NaAu4Bi2 (R-3m)

NaAu4Bi2 was derived from NaAg4Sb2 (R-3m; itself made from NaCu4Sb2 by substitution) by replacing Sb by Bi, then replacing Ag by Au.

GPAW relaxed the cell in PBEsol, with GPAW's PBE PAW data sets, plane waves to 550 eV, Gaussian smearing of 0.1 eV. A copy was also relaxed with the machine-learned potential MACE-MPA-0.

Computing times, on virtual CPUs of a shared server
Method | k-points | One run
PBEsol (GPAW) | 9×9×9 | 2.7 min on 8 CPUs
SCAN (VASP) | 9×9×9 | not given
MACE-MPA-0 | n/a | under 1 s on 1 CPU
One run is the wall time to compute the 7-atom cell from scratch, at fixed geometry with those k-points, plus any analysis of its bands, orbitals and charges, which differs between methods.

A machine-learned potential finds that this structure, once disturbed, distorts and gains at least 59 meV per atom. The density of states is a broadened average over interpolated bands, and can be 20% or more from the value at the Fermi level itself.

{"space_group": "R-3m (No. 166, hexagonal axes)", "abc_angstrom": [4.751, 4.751, 24.319], "angles": [90, 90, 120], "sites": [["Na", "3a", 0, 0, 0], ["Au", "6c", 0, 0, 0.1402], ["Au", "6c", 0, 0, 0.4372], ["Bi", "6c", 0, 0, 0.2603]]}

Property | Method and value
Formation energy (eV/atom) | PBEsol gives −0.064, MACE-MPA-0 gives −0.072
Volume per atom (Å³) | PBEsol gives 22.63, MACE-MPA-0 gives 23.10
Density of states at E_F (states/eV per atom) | PBEsol gives 0.28

It has no band gap in PBEsol, and the states at the Fermi level are mainly Au d and Bi p.

At 0 K, MACE-MPA-0 finds a vibration that is very soft or unstable.